Al2AsSb (P3m1)

The starting structure is that of InSb (Cmc2_1), with half of the Sb replaced by As and In replaced by Al in one ordered arrangement.

Method
The geometry is from PBE (GPAW, 550 eV cutoff) under symmetry constraints. Single-point runs followed with G0W0@PBE (VASP). Values from the machine-learned potential PET-MAD-S 1.6 follow a separate relaxation.

Computing times, on virtual CPUs of a shared server
Method | k-points | One run
PBE (GPAW) | 8×8×4 | 38 s on 2 CPUs
r2SCAN (VASP) | 8×8×4 | not given
PBE0 (VASP) | 5×5×2 | not given
G0W0@PBE (VASP) | 4×4×2 | not given
PET-MAD-S 1.6 | n/a | under 1 s on 1 CPU
One run is the wall time to compute the 4-atom cell from scratch, at fixed geometry with those k-points, plus any analysis of its bands, orbitals and charges, which differs between methods.

The G0W0@PBE gap is rough, as its k-mesh is coarse.

Structure
data_Al2AsSb
_symmetry_space_group_name_H-M 'P3m1'
_symmetry_Int_Tables_number 156
_cell_length_a 4.215
_cell_length_b 4.215
_cell_length_c 6.948
_cell_angle_alpha 90
_cell_angle_beta 90
_cell_angle_gamma 120
loop_
_atom_site_label
_atom_site_fract_x
_atom_site_fract_y
_atom_site_fract_z
Al1 0.3333 0.6667 0.4959
Al2 0.6667 0.3333 0.0274
As1 0.3333 0.6667 0.1364
Sb1 0.6667 0.3333 0.6402

Stability
At 0 K, PBE finds no imaginary vibration at the zone centre.

Properties
Band gap (eV): PBE gives 0.28, G0W0@PBE gives 1.03
Formation energy (eV/atom): PBE gives −0.287, PET-MAD-S 1.6 gives −0.387
Volume per atom (Å³): PBE gives 26.73, PET-MAD-S 1.6 gives 26.19
Bulk modulus (GPa): PBE gives 56, PET-MAD-S 1.6 gives 58

The PBE gap is so narrow that the bands may be crossed or inverted. The hybrid PBE0 in the program VASP disagrees on the band gap, giving 1.60 eV.